Relaxed structures: TiSi2TaC4

In TiSi2TaC4, one Ti atom in 4 was replaced by V or Pb. All runs used one cell of 32 atoms, in which the atoms and the lattice relaxed.

V substituting for Ti in TiSi2TaC4 (P3m1), 1 in 4, relaxed in PBE (VASP):
{"group": "P3m1", "cell": {"a": 6.431, "c": 10.777}, "sites": [["C", "1a", 0, 0, 0.0149], ["C", "1a", 0, 0, 0.5003], ["C", "1b", "1/3", "2/3", 0.7291], ["C", "1c", "2/3", "1/3", 0.2681], ["C", "3d", 0.1606, 0.3212, 0.2681], ["C", "3d", 0.334, 0.167, 0.7305], ["C", "3d", 0.5, 0, 0.497], ["C", "3d", 0.5001, 0.0003, 0.0057], ["Si", "1a", 0, 0, 0.6781], ["Si", "1c", "2/3", "1/3", 0.4408], ["Si", "3d", 0.0001, 0.5, 0.6762], ["Si", "3d", 0.1655, 0.3311, 0.4421], ["Ta", "1b", "1/3", "2/3", 0.9301], ["Ta", "3d", 0.3318, 0.1659, 0.9313], ["Ti", "3d", 0.5004, 0.0007, 0.198], ["V", "1a", 0, 0, 0.1997]]}

Pb substituting for Ti in TiSi2TaC4 (P3m1), 1 in 4, relaxed in PBE (VASP):
{"group": "P3m1", "cell": {"a": 6.465, "c": 11.003}, "sites": [["C", "1a", 0, 0, 0.4981], ["C", "1a", 0, 0, 0.9873], ["C", "1b", "1/3", "2/3", 0.7313], ["C", "1c", "2/3", "1/3", 0.2732], ["C", "3d", 0.1812, 0.3625, 0.2772], ["C", "3d", 0.3336, 0.1668, 0.7284], ["C", "3d", 0.5, 0, 0.5027], ["C", "3d", 0.5, 0, 0.0045], ["Pb", "1a", 0, 0, 0.1944], ["Si", "1a", 0, 0, 0.6747], ["Si", "1c", "2/3", "1/3", 0.4448], ["Si", "3d", 0.0002, 0.5001, 0.6767], ["Si", "3d", 0.1685, 0.337, 0.4473], ["Ta", "1b", "1/3", "2/3", 0.9299], ["Ta", "3d", 0.3397, 0.1699, 0.9241], ["Ti", "3d", 0.5018, 0.0035, 0.1971]]}
